Relaxed structures: HfZn8

One point defect at a time was put into HfZn8: Zn vacancy (next to 2 Hf and 10 Zn); C interstitial; H interstitial. The perfect cell has 27 atoms. Its lattice was held, and the atoms relaxed.

HfZn8 (I4/mmm), relaxed in PBEsol:
{"group": "I4/mmm", "cell": {"a": 8.25, "c": 3.895}, "sites": [["Hf", "2a", 0, 0, 0], ["Zn", "8h", 0.1765, 0.1765, 0.5], ["Zn", "8i", 0, 0.3404, 0]]}

A neutral Zn vacancy (next to 2 Hf and 10 Zn) in HfZn8 (I4/mmm), 27-atom cell, relaxed in r2SCAN:
{"group": "Fmm2", "cell": {"a": 11.723, "b": 11.754, "c": 11.723}, "sites": [["Hf", "4a", 0, 0, 0.0049], ["Hf", "8c", 0, 0.156, 0.5017], ["Zn", "4a", 0, 0, 0.313], ["Zn", "8c", 0, 0.1625, 0.8253], ["Zn", "8c", 0, 0.1748, 0.1764], ["Zn", "8d", 0.1596, 0, 0.8244], ["Zn", "8d", 0.1731, 0, 0.1716], ["Zn", "8d", 0.1824, 0, 0.5046], ["Zn", "16e", 0.1702, 0.1665, 0.6706], ["Zn", "16e", 0.1712, 0.1635, 0.3312], ["Zn", "16e", 0.1717, 0.1702, 0.9976]]}

A neutral Zn vacancy (next to 2 Hf and 10 Zn) in HfZn8 (I4/mmm), 27-atom cell, relaxed in PBEsol:
{"group": "Fmm2", "cell": {"a": 11.667, "b": 11.686, "c": 11.667}, "sites": [["Hf", "4a", 0, 0, 0.0047], ["Hf", "8c", 0, 0.1548, 0.5019], ["Zn", "4a", 0, 0, 0.3134], ["Zn", "8c", 0, 0.1637, 0.8262], ["Zn", "8c", 0, 0.1747, 0.1754], ["Zn", "8d", 0.1586, 0, 0.8239], ["Zn", "8d", 0.1727, 0, 0.1715], ["Zn", "8d", 0.1832, 0, 0.5039], ["Zn", "16e", 0.1699, 0.1662, 0.6705], ["Zn", "16e", 0.1709, 0.1706, 0.9979], ["Zn", "16e", 0.1711, 0.1635, 0.3315]]}

A neutral C interstitial in HfZn8 (I4/mmm), 27-atom cell, relaxed in r2SCAN:
{"group": "I4/mmm", "cell": {"a": 8.29, "c": 11.754}, "sites": [["C", "2b", 0, 0, 0.5], ["Hf", "2a", 0, 0, 0], ["Hf", "4e", 0, 0, 0.3213], ["Zn", "8h", 0.1817, 0.1817, 0.5], ["Zn", "8i", 0, 0.345, 0], ["Zn", "16m", 0.1814, 0.1814, 0.1641], ["Zn", "16n", 0, 0.3422, 0.3309]]}

A neutral C interstitial in HfZn8 (I4/mmm), 27-atom cell, relaxed in PBEsol:
{"group": "I4/mmm", "cell": {"a": 8.25, "c": 11.686}, "sites": [["C", "2b", 0, 0, 0.5], ["Hf", "2a", 0, 0, 0], ["Hf", "4e", 0, 0, 0.3205], ["Zn", "8h", 0.1808, 0.1808, 0.5], ["Zn", "8i", 0, 0.3444, 0], ["Zn", "16m", 0.1811, 0.1811, 0.1639], ["Zn", "16n", 0, 0.3416, 0.3311]]}

A neutral H interstitial in HfZn8 (I4/mmm), 27-atom cell, relaxed in r2SCAN:
{"group": "Imm2", "cell": {"a": 8.29, "b": 11.754, "c": 8.29}, "sites": [["H", "2a", 0, 0, 0.8942], ["Hf", "2b", 0, 0.5, 0.0073], ["Hf", "4d", 0, 0.1549, 0.9974], ["Zn", "2b", 0, 0.5, 0.3501], ["Zn", "2b", 0, 0.5, 0.6659], ["Zn", "4c", 0.1567, 0, 0.5039], ["Zn", "4c", 0.183, 0, 0.1916], ["Zn", "4c", 0.2069, 0, 0.8098], ["Zn", "4d", 0, 0.1674, 0.3401], ["Zn", "4d", 0, 0.17, 0.6552], ["Zn", "8e", 0.1592, 0.3351, 0.5031], ["Zn", "8e", 0.1731, 0.3316, 0.8325], ["Zn", "8e", 0.1748, 0.326, 0.174]]}

A neutral H interstitial in HfZn8 (I4/mmm), 27-atom cell, relaxed in PBEsol:
{"group": "Imm2", "cell": {"a": 8.25, "b": 11.686, "c": 8.25}, "sites": [["H", "2a", 0, 0, 0.8953], ["Hf", "2b", 0, 0.5, 0.0076], ["Hf", "4d", 0, 0.1552, 0.9975], ["Zn", "2b", 0, 0.5, 0.35], ["Zn", "2b", 0, 0.5, 0.6665], ["Zn", "4c", 0.1573, 0, 0.5031], ["Zn", "4c", 0.1825, 0, 0.1901], ["Zn", "4c", 0.2061, 0, 0.8097], ["Zn", "4d", 0, 0.1671, 0.34], ["Zn", "4d", 0, 0.169, 0.6563], ["Zn", "8e", 0.1594, 0.3348, 0.5032], ["Zn", "8e", 0.1727, 0.3317, 0.8325], ["Zn", "8e", 0.1739, 0.3259, 0.174]]}
